Relaxed structures: MgV2O4

In MgV2O4, one V atom in 8 was replaced by Fe, Te or W. All runs used one cell of 28 atoms, in which the atoms and the lattice relaxed.

Fe substituting for V in MgV2O4 (I41/amd), 1 in 8, spin-polarized, relaxed in r2SCAN:
{"group": "P2/m", "cell": {"a": 5.924, "b": 5.882, "c": 8.5, "beta": 90.01}, "sites": [["Fe", "1f", 0, 0.5, 0.5], ["Mg", "2m", 0.2508, 0, 0.6253], ["Mg", "2n", 0.2494, 0.5, 0.876], ["O", "2m", 0.0176, 0, 0.2372], ["O", "2m", 0.4775, 0, 0.2426], ["O", "2n", 0.0221, 0.5, 0.2563], ["O", "2n", 0.4827, 0.5, 0.258], ["O", "4o", 0.2529, 0.2309, 0.0107], ["O", "4o", 0.2536, 0.268, 0.4889], ["V", "1a", 0, 0, 0], ["V", "1d", 0.5, 0, 0], ["V", "1h", 0.5, 0.5, 0.5], ["V", "4o", 0.2518, 0.2519, 0.2504]]}

Fe substituting for V in MgV2O4 (I41/amd), 1 in 8, spin-polarized, relaxed in PBEsol:
{"group": "P2/m", "cell": {"a": 5.901, "b": 5.842, "c": 8.39, "beta": 90.48}, "sites": [["Fe", "1f", 0, 0.5, 0.5], ["Mg", "2m", 0.2502, 0, 0.6281], ["Mg", "2n", 0.2495, 0.5, 0.8789], ["O", "2m", 0.0253, 0, 0.2415], ["O", "2m", 0.4741, 0, 0.2399], ["O", "2n", 0.0208, 0.5, 0.2514], ["O", "2n", 0.4882, 0.5, 0.2579], ["O", "4o", 0.251, 0.2297, 0.0118], ["O", "4o", 0.2597, 0.2663, 0.4899], ["V", "1a", 0, 0, 0], ["V", "1d", 0.5, 0, 0], ["V", "1h", 0.5, 0.5, 0.5], ["V", "4o", 0.2512, 0.2595, 0.254]]}

Fe substituting for V in MgV2O4 (I41/amd), 1 in 8, spin-polarized, relaxed in HSE06:
{"group": "P2/m", "cell": {"a": 5.935, "b": 5.926, "c": 8.469, "beta": 90.14}, "sites": [["Fe", "1f", 0, 0.5, 0.5], ["Mg", "2m", 0.2497, 0, 0.6247], ["Mg", "2n", 0.2498, 0.5, 0.8755], ["O", "2m", 0.0184, 0, 0.2368], ["O", "2m", 0.4766, 0, 0.2436], ["O", "2n", 0.0238, 0.5, 0.2585], ["O", "2n", 0.4814, 0.5, 0.2594], ["O", "4o", 0.2503, 0.2706, 0.4902], ["O", "4o", 0.2534, 0.2293, 0.0099], ["V", "1a", 0, 0, 0], ["V", "1d", 0.5, 0, 0], ["V", "1h", 0.5, 0.5, 0.5], ["V", "4o", 0.2525, 0.2501, 0.2498]]}

Te substituting for V in MgV2O4 (I41/amd), 1 in 8, spin-polarized, relaxed in r2SCAN:
{"group": "P2/m", "cell": {"a": 6.055, "b": 5.915, "c": 8.619, "beta": 91.18}, "sites": [["Mg", "2m", 0.2468, 0, 0.6311], ["Mg", "2n", 0.2524, 0.5, 0.8754], ["O", "2m", 0.0192, 0, 0.2408], ["O", "2m", 0.4913, 0, 0.2375], ["O", "2n", 0.0325, 0.5, 0.2502], ["O", "2n", 0.488, 0.5, 0.2654], ["O", "4o", 0.2514, 0.2282, 0.0063], ["O", "4o", 0.2609, 0.2571, 0.4866], ["Te", "1f", 0, 0.5, 0.5], ["V", "1a", 0, 0, 0], ["V", "1d", 0.5, 0, 0], ["V", "1h", 0.5, 0.5, 0.5], ["V", "4o", 0.2595, 0.2357, 0.2434]]}

Te substituting for V in MgV2O4 (I41/amd), 1 in 8, spin-polarized, relaxed in PBEsol (doubtful):
{"group": "P2/m", "cell": {"a": 5.987, "b": 5.9, "c": 8.533, "beta": 91.63}, "sites": [["Mg", "2m", 0.2421, 0, 0.627], ["Mg", "2n", 0.2526, 0.5, 0.8752], ["O", "2m", 0.021, 0, 0.2389], ["O", "2m", 0.4963, 0, 0.2366], ["O", "2n", 0.0368, 0.5, 0.2474], ["O", "2n", 0.482, 0.5, 0.2575], ["O", "4o", 0.2513, 0.2288, 0.0042], ["O", "4o", 0.26, 0.2533, 0.4802], ["Te", "1f", 0, 0.5, 0.5], ["V", "1a", 0, 0, 0], ["V", "1d", 0.5, 0, 0], ["V", "1h", 0.5, 0.5, 0.5], ["V", "4o", 0.263, 0.2337, 0.2385]]}

Te substituting for V in MgV2O4 (I41/amd), 1 in 8, spin-polarized, relaxed in HSE06:
{"group": "P2/m", "cell": {"a": 6.059, "b": 5.939, "c": 8.613, "beta": 90.74}, "sites": [["Mg", "2m", 0.2498, 0, 0.6331], ["Mg", "2n", 0.2522, 0.5, 0.8772], ["O", "2m", 0.0245, 0, 0.2387], ["O", "2m", 0.4855, 0, 0.235], ["O", "2n", 0.0274, 0.5, 0.2496], ["O", "2n", 0.4883, 0.5, 0.2658], ["O", "4o", 0.2508, 0.2261, 0.005], ["O", "4o", 0.2626, 0.2596, 0.4893], ["Te", "1f", 0, 0.5, 0.5], ["V", "1a", 0, 0, 0], ["V", "1d", 0.5, 0, 0], ["V", "1h", 0.5, 0.5, 0.5], ["V", "4o", 0.2586, 0.2444, 0.2435]]}

W substituting for V in MgV2O4 (I41/amd), 1 in 8, spin-polarized, relaxed in r2SCAN:
{"group": "P2/m", "cell": {"a": 5.923, "b": 5.948, "c": 8.519, "beta": 90.65}, "sites": [["Mg", "2m", 0.2532, 0, 0.8692], ["Mg", "2n", 0.2601, 0.5, 0.6216], ["O", "2m", 0.0105, 0, 0.2659], ["O", "2m", 0.4815, 0, 0.2586], ["O", "2n", 0.0058, 0.5, 0.2344], ["O", "2n", 0.4726, 0.5, 0.2402], ["O", "4o", 0.2443, 0.2627, 0.0052], ["O", "4o", 0.2525, 0.2303, 0.4897], ["V", "1c", 0, 0, 0.5], ["V", "1e", 0.5, 0.5, 0], ["V", "1g", 0.5, 0, 0.5], ["V", "4o", 0.2493, 0.2415, 0.2487], ["W", "1b", 0, 0.5, 0]]}

W substituting for V in MgV2O4 (I41/amd), 1 in 8, spin-polarized, relaxed in PBEsol (doubtful):
{"group": "P2/m", "cell": {"a": 5.813, "b": 5.933, "c": 8.466, "beta": 90.97}, "sites": [["Mg", "2m", 0.257, 0, 0.8709], ["Mg", "2n", 0.2584, 0.5, 0.62], ["O", "2m", 0.0117, 0, 0.2621], ["O", "2m", 0.4811, 0, 0.2624], ["O", "2n", 0.0085, 0.5, 0.241], ["O", "2n", 0.472, 0.5, 0.2395], ["O", "4o", 0.2497, 0.259, 0.0071], ["O", "4o", 0.2497, 0.2313, 0.4883], ["V", "1c", 0, 0, 0.5], ["V", "1e", 0.5, 0.5, 0], ["V", "1g", 0.5, 0, 0.5], ["V", "4o", 0.246, 0.2427, 0.2488], ["W", "1b", 0, 0.5, 0]]}

W substituting for V in MgV2O4 (I41/amd), 1 in 8, spin-polarized, relaxed in HSE06:
{"group": "P2/m", "cell": {"a": 5.907, "b": 6.02, "c": 8.508, "beta": 90.43}, "sites": [["Mg", "2m", 0.2562, 0, 0.8733], ["Mg", "2n", 0.2465, 0.5, 0.6203], ["O", "2m", 0.0144, 0, 0.2591], ["O", "2m", 0.4747, 0, 0.2656], ["O", "2n", 0.0265, 0.5, 0.2494], ["O", "2n", 0.4845, 0.5, 0.2368], ["O", "4o", 0.248, 0.2282, 0.4903], ["O", "4o", 0.2591, 0.257, 0.0145], ["V", "1b", 0, 0.5, 0], ["V", "1c", 0, 0, 0.5], ["V", "1g", 0.5, 0, 0.5], ["V", "4o", 0.2413, 0.2477, 0.2512], ["W", "1e", 0.5, 0.5, 0]]}
